Relaxed structures: Ti2ZrS5Se

In Ti2ZrS5Se, every Zr atom was replaced by Mo or Sn. Each began in the structure of Ti2ZrS5Se, and the atoms and the lattice relaxed within its symmetry.

Ti2ZrS5Se (P3m1), relaxed in r2SCAN+rVV10 (our DFT code):
{"group": "P3m1", "cell": {"a": 3.528, "c": 17.509}, "sites": [["S", "1b", "1/3", "2/3", 0.4235], ["S", "1b", "1/3", "2/3", 0.7465], ["S", "1c", "2/3", "1/3", 0.251], ["S", "1c", "2/3", "1/3", 0.5913], ["S", "1c", "2/3", "1/3", 0.9141], ["Se", "1b", "1/3", "2/3", 0.0787], ["Ti", "1a", 0, 0, 0.6688], ["Ti", "1a", 0, 0, 0.9888], ["Zr", "1a", 0, 0, 0.3373]]}

Ti2ZrS5Se (P3m1), relaxed in optB88-vdW (VASP):
{"group": "P3m1", "cell": {"a": 3.53, "c": 17.506}, "sites": [["S", "1b", "1/3", "2/3", 0.4248], ["S", "1b", "1/3", "2/3", 0.7475], ["S", "1c", "2/3", "1/3", 0.2504], ["S", "1c", "2/3", "1/3", 0.5904], ["S", "1c", "2/3", "1/3", 0.9128], ["Se", "1b", "1/3", "2/3", 0.0798], ["Ti", "1a", 0, 0, 0.6688], ["Ti", "1a", 0, 0, 0.9879], ["Zr", "1a", 0, 0, 0.3377]]}

Ti2ZrS5Se (P3m1), relaxed in SCAN+rVV10 (VASP):
{"group": "P3m1", "cell": {"a": 3.529, "c": 17.548}, "sites": [["S", "1b", "1/3", "2/3", 0.4224], ["S", "1b", "1/3", "2/3", 0.7468], ["S", "1c", "2/3", "1/3", 0.2504], ["S", "1c", "2/3", "1/3", 0.5925], ["S", "1c", "2/3", "1/3", 0.9147], ["Se", "1b", "1/3", "2/3", 0.0784], ["Ti", "1a", 0, 0, 0.6696], ["Ti", "1a", 0, 0, 0.9888], ["Zr", "1a", 0, 0, 0.3364]]}

Ti2ZrS5Se (P3m1), relaxed in LDA (CP2K):
{"group": "P3m1", "cell": {"a": 3.433, "c": 16.715}, "sites": [["S", "1b", "1/3", "2/3", 0.429], ["S", "1b", "1/3", "2/3", 0.7508], ["S", "1c", "2/3", "1/3", 0.2464], ["S", "1c", "2/3", "1/3", 0.587], ["S", "1c", "2/3", "1/3", 0.9091], ["Se", "1b", "1/3", "2/3", 0.083], ["Ti", "1a", 0, 0, 0.6687], ["Ti", "1a", 0, 0, 0.9881], ["Zr", "1a", 0, 0, 0.3378]]}

Ti2MoS5Se (P3m1), unstable to distortion according to a learned potential, relaxed in rVV10 (our DFT code):
{"group": "P3m1", "cell": {"a": 3.406, "c": 17.511}, "sites": [["Mo", "1a", 0, 0, 0.338], ["S", "1b", "1/3", "2/3", 0.4235], ["S", "1b", "1/3", "2/3", 0.7477], ["S", "1c", "2/3", "1/3", 0.2524], ["S", "1c", "2/3", "1/3", 0.5834], ["S", "1c", "2/3", "1/3", 0.9119], ["Se", "1b", "1/3", "2/3", 0.0864], ["Ti", "1a", 0, 0, 0.6657], ["Ti", "1a", 0, 0, 0.991]]}

Ti2MoS5Se (P3m1), unstable to distortion according to a learned potential, relaxed in LDA (CP2K):
{"group": "P3m1", "cell": {"a": 3.283, "c": 16.741}, "sites": [["Mo", "1a", 0, 0, 0.3385], ["S", "1b", "1/3", "2/3", 0.4279], ["S", "1b", "1/3", "2/3", 0.7507], ["S", "1c", "2/3", "1/3", 0.2492], ["S", "1c", "2/3", "1/3", 0.5794], ["S", "1c", "2/3", "1/3", 0.9082], ["Se", "1b", "1/3", "2/3", 0.0896], ["Ti", "1a", 0, 0, 0.6653], ["Ti", "1a", 0, 0, 0.9912]]}

Ti2SnS5Se (P3m1), relaxed in rVV10 (our DFT code):
{"group": "P3m1", "cell": {"a": 3.571, "c": 17.552}, "sites": [["S", "1b", "1/3", "2/3", 0.4259], ["S", "1b", "1/3", "2/3", 0.7479], ["S", "1c", "2/3", "1/3", 0.2497], ["S", "1c", "2/3", "1/3", 0.5917], ["S", "1c", "2/3", "1/3", 0.9122], ["Se", "1b", "1/3", "2/3", 0.0785], ["Sn", "1a", 0, 0, 0.338], ["Ti", "1a", 0, 0, 0.6697], ["Ti", "1a", 0, 0, 0.9865]]}

Ti2SnS5Se (P3m1), relaxed in optB88-vdW (VASP):
{"group": "P3m1", "cell": {"a": 3.542, "c": 17.63}, "sites": [["S", "1b", "1/3", "2/3", 0.4253], ["S", "1b", "1/3", "2/3", 0.7479], ["S", "1c", "2/3", "1/3", 0.2503], ["S", "1c", "2/3", "1/3", 0.5924], ["S", "1c", "2/3", "1/3", 0.9122], ["Se", "1b", "1/3", "2/3", 0.0774], ["Sn", "1a", 0, 0, 0.338], ["Ti", "1a", 0, 0, 0.67], ["Ti", "1a", 0, 0, 0.9864]]}

Ti2SnS5Se (P3m1), relaxed in SCAN+rVV10 (VASP):
{"group": "P3m1", "cell": {"a": 3.526, "c": 17.696}, "sites": [["S", "1b", "1/3", "2/3", 0.4235], ["S", "1b", "1/3", "2/3", 0.745], ["S", "1c", "2/3", "1/3", 0.2531], ["S", "1c", "2/3", "1/3", 0.5916], ["S", "1c", "2/3", "1/3", 0.9147], ["Se", "1b", "1/3", "2/3", 0.0774], ["Sn", "1a", 0, 0, 0.3384], ["Ti", "1a", 0, 0, 0.668], ["Ti", "1a", 0, 0, 0.9884]]}

Ti2SnS5Se (P3m1), relaxed in LDA (CP2K):
{"group": "P3m1", "cell": {"a": 3.457, "c": 16.835}, "sites": [["S", "1b", "1/3", "2/3", 0.4286], ["S", "1b", "1/3", "2/3", 0.7508], ["S", "1c", "2/3", "1/3", 0.2482], ["S", "1c", "2/3", "1/3", 0.5892], ["S", "1c", "2/3", "1/3", 0.9085], ["Se", "1b", "1/3", "2/3", 0.0801], ["Sn", "1a", 0, 0, 0.3386], ["Ti", "1a", 0, 0, 0.6698], ["Ti", "1a", 0, 0, 0.9862]]}
